Relaxed structures: Fe3Ni2

The outermost plane of Fe on both faces of a (110) film of Fe3Ni2 was replaced by Mn or Ru. The film has 10 atoms in its cell. They relaxed, at the in-plane lattice that an earlier step gave it.

A (110) film of Fe3Ni2, about 8 Å thick ({321} on the underlying cubic axes), spin-polarized, relaxed in PBEsol (Quantum ESPRESSO):
10
Lattice="2.4206 0.0019 0 -0.9627 5.9947 0 0 0 19.7498" pbc="T T F"
Fe -0.028 0.46 6.532
Ni 1.249 2.474 7.361
Fe 0.256 4.632 7.819
Ni 0.225 0.749 8.782
Fe -0.44 2.968 9.529
Fe 0.932 5.053 10.221
Ni 1.23 1.277 10.968
Fe 0.236 3.389 11.931
Ni -0.757 5.547 12.389
Fe 1.482 1.567 13.218

A (110) film of Fe3Ni2, about 8 Å thick ({321} on the underlying cubic axes), with Mn for the outermost Fe, spin-polarized, relaxed in PBEsol (Quantum ESPRESSO):
10
Lattice="2.4206 0.0019 0 -0.9627 5.9947 0 0 0 19.6642" pbc="T T F"
Mn 2.178 0.531 6.44
Ni 1.148 2.567 7.318
Fe 0.121 4.659 7.823
Ni 0.281 0.768 8.721
Fe -0.463 2.954 9.491
Fe 0.955 5.067 10.173
Ni 1.174 1.258 10.943
Fe 0.372 3.362 11.841
Ni -0.656 5.454 12.347
Mn 1.697 1.497 13.224

A (110) film of Fe3Ni2, about 8 Å thick ({321} on the underlying cubic axes), with Ru for the outermost Fe, spin-polarized, relaxed in PBEsol (Quantum ESPRESSO):
10
Lattice="2.4206 0.0019 0 -0.9627 5.9947 0 0 0 19.6642" pbc="T T F"
Ru 0.074 0.441 6.382
Ni 1.272 2.488 7.316
Fe 0.277 4.653 7.777
Ni 0.207 0.773 8.751
Fe -0.459 2.974 9.488
Fe 0.952 5.046 10.176
Ni 1.248 1.253 10.913
Fe 0.215 3.368 11.887
Ni -0.78 5.533 12.348
Ru 1.381 1.585 13.282
